YAu4Mg2 (I4/mmm)

This crystal was derived from LaAu4Ag2 (I4/mmm) by replacing La by Y, then replacing Ag by Mg.

Method
We optimised the atoms and lattice with plane-wave r2SCAN in VASP, keeping the symmetry. For comparison we relaxed it with the machine-learned potential PET-OMAD-S.

Computing times, on virtual CPUs of a shared AMD EPYC server
Method | k-points | One run
r2SCAN (VASP) | 9×9×9 | 3.2 min on 6 CPUs
PET-OMAD-S | n/a | under 1 s on 1 CPU
One run is the wall time to compute the 7-atom cell from scratch, at fixed geometry with those k-points, plus any analysis of its bands, orbitals and charges, which differs between methods.

Optical values are for the mean permittivity over polarisations, from direct transitions, broadened by 0.1 eV or more, and lack excitons, local fields and phonons. They have a k-mesh of their own (14×14×14), which can leave them a few per cent off. Free electrons have Gaussian fillings of 0.2 eV here, and an assumed damping of 0.1 eV. In tests on known metals, the reflectance of orange or red light was typically 5 points off, but up to 30 in coloured ones such as copper and gold. In tests on known crystals, the index and extinction at 193 nm were typically 0.1 off, and at times 0.6. The density of states is a broadened average over interpolated bands, and can be 20% or more from the value at the Fermi level itself.

Structure
Tetragonal, I4/mmm (No. 139), with a = 6.958 Å, c = 5.554 Å
Mg 4d (0, 1/2, 1/4)
Y 2a (0, 0, 0)
Au 8h (0.299, 0.299, 0)

Properties
Property | r2SCAN | PET-OMAD-S
Formation energy (eV/atom) | −0.736 | −0.680
Volume per atom (Å³) | 19.21 | 18.79
Reflectance at 589 nm (%) | 56.3 | n/a
Refractive index at 589 nm | 2.89 | n/a
Extinction coefficient at 193 nm | 1.73 | n/a
Bulk modulus (GPa) | n/a | 98
Density of states at E_F (states/eV per atom) | 0.42 | n/a

It has no band gap in r2SCAN, and the states at the Fermi level are mainly Au p, Y d and Au d.

Stability
At 0 K, PET-OMAD-S finds no imaginary vibration in a supercell of 56 atoms.